Relaxed structures: Ni3In

Biaxial strain was applied to Ni3In in the (11-20) plane. Positive strain is tensile. The atoms and the rest of the lattice relaxed, so that the only stress is the imposed one.

Ni3In (P63/mmc), spin-polarized, relaxed in N12 (VASP):
{"group": "P6_3/mmc", "cell": {"a": 5.281, "c": 4.161}, "sites": [["In", "2d", "1/3", "2/3", 0.75], ["Ni", "6h", 0.1565, 0.313, 0.25]]}

Ni3In (P63/mmc), +1.5% biaxial strain in the (11-20) plane, spin-polarized, relaxed in r2SCAN (our DFT code):
{"group": "Cmcm", "cell": {"a": 5.217, "b": 9.296, "c": 4.247}, "sites": [["In", "4c", 0, 0.3299, 0.75], ["Ni", "4c", 0, 0.1549, 0.25], ["Ni", "8g", 0.2373, 0.0762, 0.75]]}

Ni3In (P63/mmc), +1.5% biaxial strain in the (11-20) plane, spin-polarized, relaxed in PBEsol (our DFT code):
{"group": "Cmcm", "cell": {"a": 5.193, "b": 9.258, "c": 4.227}, "sites": [["In", "4c", 0, 0.3301, 0.75], ["Ni", "4c", 0, 0.1556, 0.25], ["Ni", "8g", 0.2378, 0.0765, 0.75]]}

Ni3In (P63/mmc), +1.5% biaxial strain in the (11-20) plane, spin-polarized, relaxed in N12 (VASP):
{"group": "Cmcm", "cell": {"a": 5.202, "b": 9.284, "c": 4.223}, "sites": [["In", "4c", 0, 0.3303, 0.75], ["Ni", "4c", 0, 0.1566, 0.25], ["Ni", "8g", 0.2374, 0.0763, 0.75]]}

Ni3In (P63/mmc), +3% biaxial strain in the (11-20) plane, spin-polarized, relaxed in r2SCAN (our DFT code):
{"group": "Cmcm", "cell": {"a": 5.159, "b": 9.433, "c": 4.31}, "sites": [["In", "4c", 0, 0.3267, 0.75], ["Ni", "4c", 0, 0.153, 0.25], ["Ni", "8g", 0.2404, 0.0748, 0.75]]}

Ni3In (P63/mmc), +3% biaxial strain in the (11-20) plane, spin-polarized, relaxed in PBEsol (our DFT code):
{"group": "Cmcm", "cell": {"a": 5.133, "b": 9.395, "c": 4.29}, "sites": [["In", "4c", 0, 0.3272, 0.75], ["Ni", "4c", 0, 0.1543, 0.25], ["Ni", "8g", 0.2405, 0.075, 0.75]]}

Ni3In (P63/mmc), +3% biaxial strain in the (11-20) plane, spin-polarized, relaxed in N12 (VASP):
{"group": "Cmcm", "cell": {"a": 5.135, "b": 9.422, "c": 4.285}, "sites": [["In", "4c", 0, 0.3272, 0.75], ["Ni", "4c", 0, 0.1555, 0.25], ["Ni", "8g", 0.2404, 0.0747, 0.75]]}

Ni3In (P63/mmc), +4.5% biaxial strain in the (11-20) plane, spin-polarized, relaxed in r2SCAN (our DFT code):
{"group": "Cmcm", "cell": {"a": 5.111, "b": 9.571, "c": 4.373}, "sites": [["In", "4c", 0, 0.3231, 0.75], ["Ni", "4c", 0, 0.1488, 0.25], ["Ni", "8g", 0.2444, 0.0737, 0.75]]}

Ni3In (P63/mmc), +4.5% biaxial strain in the (11-20) plane, spin-polarized, relaxed in PBEsol (our DFT code):
{"group": "Cmcm", "cell": {"a": 5.081, "b": 9.532, "c": 4.352}, "sites": [["In", "4c", 0, 0.3245, 0.75], ["Ni", "4c", 0, 0.1524, 0.25], ["Ni", "8g", 0.2429, 0.0737, 0.75]]}

Ni3In (P63/mmc), +4.5% biaxial strain in the (11-20) plane, spin-polarized, relaxed in N12 (VASP) (doubtful):
{"group": "Cmcm", "cell": {"a": 5.08, "b": 9.559, "c": 4.348}, "sites": [["In", "4c", 0, 0.3245, 0.75], ["Ni", "4c", 0, 0.1538, 0.25], ["Ni", "8g", 0.2428, 0.0733, 0.75]]}

Ni3In (P63/mmc), +4.5% biaxial strain in the (11-20) plane, spin-polarized, relaxed in HSE06 (our DFT code) (doubtful):
{"group": "Cmcm", "cell": {"a": 5.184, "b": 9.673, "c": 4.439}, "sites": [["In", "4c", 0, 0.3276, 0.75], ["Ni", "4c", 0, 0.1608, 0.25], ["Ni", "8g", 0.2421, 0.0769, 0.75]]}

Ni3In (P63/mmc), +4.5% biaxial strain in the (11-20) plane, other dimensions held, spin-polarized, relaxed in r2SCAN (our DFT code):
{"group": "Cmcm", "cell": {"a": 5.288, "b": 9.571, "c": 4.373}, "sites": [["In", "4c", 0, 0.3275, 0.75], ["Ni", "4c", 0, 0.1501, 0.25], ["Ni", "8g", 0.2379, 0.0748, 0.75]]}

Ni3In (P63/mmc), +4.5% biaxial strain in the (11-20) plane, other dimensions held, spin-polarized, relaxed in PBEsol (our DFT code):
{"group": "Cmcm", "cell": {"a": 5.266, "b": 9.532, "c": 4.352}, "sites": [["In", "4c", 0, 0.3285, 0.75], ["Ni", "4c", 0, 0.1524, 0.25], ["Ni", "8g", 0.2373, 0.0751, 0.75]]}

Ni3In (P63/mmc), +4.5% biaxial strain in the (11-20) plane, other dimensions held, spin-polarized, relaxed in N12 (VASP):
{"group": "Cmcm", "cell": {"a": 5.281, "b": 9.559, "c": 4.348}, "sites": [["In", "4c", 0, 0.3286, 0.75], ["Ni", "4c", 0, 0.1532, 0.25], ["Ni", "8g", 0.2371, 0.0748, 0.75]]}

Ni3In (P63/mmc), +4.5% biaxial strain in the (11-20) plane, other dimensions held, spin-polarized, relaxed in HISS (our DFT code) (doubtful):
{"group": "Cmcm", "cell": {"a": 5.45, "b": 9.864, "c": 4.496}, "sites": [["In", "4c", 0, 0.3288, 0.75], ["Ni", "4c", 0, 0.1587, 0.25], ["Ni", "8g", 0.2366, 0.0743, 0.75]]}
